Relaxed structures: ZrW2C

In ZrW2C, every W atom was replaced by V, Mo or Ta. Each began in the structure of ZrW2C, and the atoms and the lattice relaxed within its symmetry.

ZrW2C (P63/mmc), relaxed in PBEsol:
{"group": "P6_3/mmc", "cell": {"a": 3.038, "c": 14.743}, "sites": [["C", "2a", 0, 0, 0], ["W", "4f", "1/3", "2/3", 0.08], ["Zr", "2d", "1/3", "2/3", 0.75]]}

ZrW2C (P63/mmc), relaxed in r2SCAN+SOC:
{"group": "P6_3/mmc", "cell": {"a": 3.059, "c": 14.771}, "sites": [["C", "2a", 0, 0, 0], ["W", "4f", "1/3", "2/3", 0.0802], ["Zr", "2d", "1/3", "2/3", 0.75]]}

ZrW2C (P63/mmc), relaxed in HSE06:
{"group": "P6_3/mmc", "cell": {"a": 3.062, "c": 14.623}, "sites": [["C", "2a", 0, 0, 0], ["W", "4f", "1/3", "2/3", 0.0798], ["Zr", "2d", "1/3", "2/3", 0.75]]}

ZrW2C (P63/mmc), relaxed in HSE12s+SOC:
{"group": "P6_3/mmc", "cell": {"a": 3.056, "c": 14.641}, "sites": [["C", "2a", 0, 0, 0], ["W", "4f", "1/3", "2/3", 0.0796], ["Zr", "2d", "1/3", "2/3", 0.75]]}

ZrV2C (P63/mmc), unstable to distortion according to a learned potential, relaxed in PBEsol:
{"group": "P6_3/mmc", "cell": {"a": 2.923, "c": 14.542}, "sites": [["C", "2a", 0, 0, 0], ["V", "4f", "1/3", "2/3", 0.0752], ["Zr", "2d", "1/3", "2/3", 0.75]]}

ZrV2C (P63/mmc), unstable to distortion according to a learned potential, relaxed in r2SCAN+SOC:
{"group": "P6_3/mmc", "cell": {"a": 2.949, "c": 14.619}, "sites": [["C", "2a", 0, 0, 0], ["V", "4f", "1/3", "2/3", 0.0755], ["Zr", "2d", "1/3", "2/3", 0.75]]}

ZrV2C (P63/mmc), unstable to distortion according to a learned potential, relaxed in HSE06:
{"group": "P6_3/mmc", "cell": {"a": 2.926, "c": 14.573}, "sites": [["C", "2a", 0, 0, 0], ["V", "4f", "1/3", "2/3", 0.0755], ["Zr", "2d", "1/3", "2/3", 0.75]]}

ZrV2C (P63/mmc), unstable to distortion according to a learned potential, relaxed in HSE12s+SOC:
{"group": "P6_3/mmc", "cell": {"a": 2.92, "c": 14.569}, "sites": [["C", "2a", 0, 0, 0], ["V", "4f", "1/3", "2/3", 0.0753], ["Zr", "2d", "1/3", "2/3", 0.75]]}

ZrMo2C (P63/mmc), unstable to distortion according to a learned potential, relaxed in PBEsol:
{"group": "P6_3/mmc", "cell": {"a": 3.054, "c": 14.573}, "sites": [["C", "2a", 0, 0, 0], ["Mo", "4f", "1/3", "2/3", 0.0787], ["Zr", "2d", "1/3", "2/3", 0.75]]}

ZrMo2C (P63/mmc), unstable to distortion according to a learned potential, relaxed in r2SCAN+SOC:
{"group": "P6_3/mmc", "cell": {"a": 3.087, "c": 14.585}, "sites": [["C", "2a", 0, 0, 0], ["Mo", "4f", "1/3", "2/3", 0.079], ["Zr", "2d", "1/3", "2/3", 0.75]]}

ZrMo2C (P63/mmc), unstable to distortion according to a learned potential, relaxed in HSE06:
{"group": "P6_3/mmc", "cell": {"a": 3.078, "c": 14.417}, "sites": [["C", "2a", 0, 0, 0], ["Mo", "4f", "1/3", "2/3", 0.0791], ["Zr", "2d", "1/3", "2/3", 0.75]]}

ZrMo2C (P63/mmc), unstable to distortion according to a learned potential, relaxed in HSE12s+SOC:
{"group": "P6_3/mmc", "cell": {"a": 3.072, "c": 14.413}, "sites": [["C", "2a", 0, 0, 0], ["Mo", "4f", "1/3", "2/3", 0.0788], ["Zr", "2d", "1/3", "2/3", 0.75]]}

ZrTa2C (P63/mmc), unstable to distortion according to a learned potential, relaxed in PBEsol:
{"group": "P6_3/mmc", "cell": {"a": 3.09, "c": 15.303}, "sites": [["C", "2a", 0, 0, 0], ["Ta", "4f", "1/3", "2/3", 0.0814], ["Zr", "2d", "1/3", "2/3", 0.75]]}

ZrTa2C (P63/mmc), unstable to distortion according to a learned potential, relaxed in r2SCAN+SOC:
{"group": "P6_3/mmc", "cell": {"a": 3.114, "c": 15.392}, "sites": [["C", "2a", 0, 0, 0], ["Ta", "4f", "1/3", "2/3", 0.0813], ["Zr", "2d", "1/3", "2/3", 0.75]]}

ZrTa2C (P63/mmc), unstable to distortion according to a learned potential, relaxed in HSE06:
{"group": "P6_3/mmc", "cell": {"a": 3.114, "c": 15.378}, "sites": [["C", "2a", 0, 0, 0], ["Ta", "4f", "1/3", "2/3", 0.0811], ["Zr", "2d", "1/3", "2/3", 0.75]]}

ZrTa2C (P63/mmc), unstable to distortion according to a learned potential, relaxed in HSE12s+SOC:
{"group": "P6_3/mmc", "cell": {"a": 3.112, "c": 15.381}, "sites": [["C", "2a", 0, 0, 0], ["Ta", "4f", "1/3", "2/3", 0.0807], ["Zr", "2d", "1/3", "2/3", 0.75]]}

ZrTa2C (P63/mmc), held on the lattice of ZrW2C, relaxed in r2SCAN:
{"group": "P6_3/mmc", "cell": {"a": 3.062, "c": 14.758}, "sites": [["C", "2a", 0, 0, 0], ["Ta", "4f", "1/3", "2/3", 0.0842], ["Zr", "2d", "1/3", "2/3", 0.75]]}

ZrTa2C (P63/mmc), held on the lattice of ZrW2C, relaxed in PBEsol:
{"group": "P6_3/mmc", "cell": {"a": 3.038, "c": 14.743}, "sites": [["C", "2a", 0, 0, 0], ["Ta", "4f", "1/3", "2/3", 0.0842], ["Zr", "2d", "1/3", "2/3", 0.75]]}

ZrTa2C (P63/mmc), held on the lattice of ZrW2C, relaxed in r2SCAN+SOC:
{"group": "P6_3/mmc", "cell": {"a": 3.059, "c": 14.771}, "sites": [["C", "2a", 0, 0, 0], ["Ta", "4f", "1/3", "2/3", 0.0841], ["Zr", "2d", "1/3", "2/3", 0.75]]}

ZrTa2C (P63/mmc), held on the lattice of ZrW2C, relaxed in HSE06:
{"group": "P6_3/mmc", "cell": {"a": 3.062, "c": 14.623}, "sites": [["C", "2a", 0, 0, 0], ["Ta", "4f", "1/3", "2/3", 0.0841], ["Zr", "2d", "1/3", "2/3", 0.75]]}

ZrTa2C (P63/mmc), held on the lattice of ZrW2C, relaxed in HSE12s+SOC:
{"group": "P6_3/mmc", "cell": {"a": 3.056, "c": 14.642}, "sites": [["C", "2a", 0, 0, 0], ["Ta", "4f", "1/3", "2/3", 0.0838], ["Zr", "2d", "1/3", "2/3", 0.75]]}
